Hf2SnPtS8 (P2/m)

The starting structure is that of PtS2 (P-3m1), with 1/2 of the Pt replaced by Hf and 1/4 of the Pt replaced by Sn in one ordered arrangement.

VASP relaxed the cell in PBE+D3(BJ), with PBE PAW potentials (S, Sn_d, Hf_pv, Pt), a 450 eV cutoff, Gaussian smearing of 0.02 eV. That geometry also served for G0W0@PBE (VASP). A copy was also relaxed with the machine-learned potential PET-OMAD-S+D3(BJ).

Computing times, on virtual CPUs of a shared server
Method | k-points | One run
PBE+D3(BJ) (VASP) | 4×7×3 | not given
r2SCAN+rVV10 (VASP) | 4×7×3 | not given
HSE06@PBE (GPAW) | 2×4×1 | 1.9 min on 2 CPUs
G0W0@PBE (VASP) | 2×3×1 | not given
PET-OMAD-S+D3(BJ) | n/a | under 1 s on 1 CPU
One run is the wall time to compute the 12-atom cell from scratch, at fixed geometry with those k-points, plus any analysis of its bands, orbitals and charges, which differs between methods.

The G0W0@PBE k-mesh misses a band edge, which was reached by a step of 0.48 eV along the PBE+D3(BJ) bands. Spin-orbit coupling is left out of the properties listed below, though the crystal holds Pt. The formation energy's elemental references include the S8 molecule.

data_Hf2SnPtS8
_symmetry_space_group_name_H-M 'P2/m'
_symmetry_Int_Tables_number 10
_cell_length_a 6.233
_cell_length_b 3.605
_cell_length_c 11.208
_cell_angle_alpha 90
_cell_angle_beta 90.15
_cell_angle_gamma 90
loop_
_atom_site_label
_atom_site_fract_x
_atom_site_fract_y
_atom_site_fract_z
S1 0.1655 0.5 0.3692
S2 0.3544 0 0.1159
S3 0.8124 0.5 0.1249
S4 0.3336 0 0.6286
Sn1 0 0 0
Hf1 0 0 0.5
Hf2 0.5 0.5 0.5
Pt1 0.5 0.5 0

At 0 K, PBE+D3(BJ) finds no imaginary vibration at the zone centre.

Band gap (eV): PBE+D3(BJ) gives 0.69, G0W0@PBE gives 1.43
Formation energy (eV/atom): PBE+D3(BJ) gives −1.100, PET-OMAD-S+D3(BJ) gives −1.141
Volume per atom (Å³): PBE+D3(BJ) gives 20.99, PET-OMAD-S+D3(BJ) gives 19.65
Bulk modulus (GPa): PBE+D3(BJ) gives 41, PET-OMAD-S+D3(BJ) gives 49

In PBE+D3(BJ) the gap is nearly direct; the valence edge is mainly S p; the conduction edge is mainly Hf d.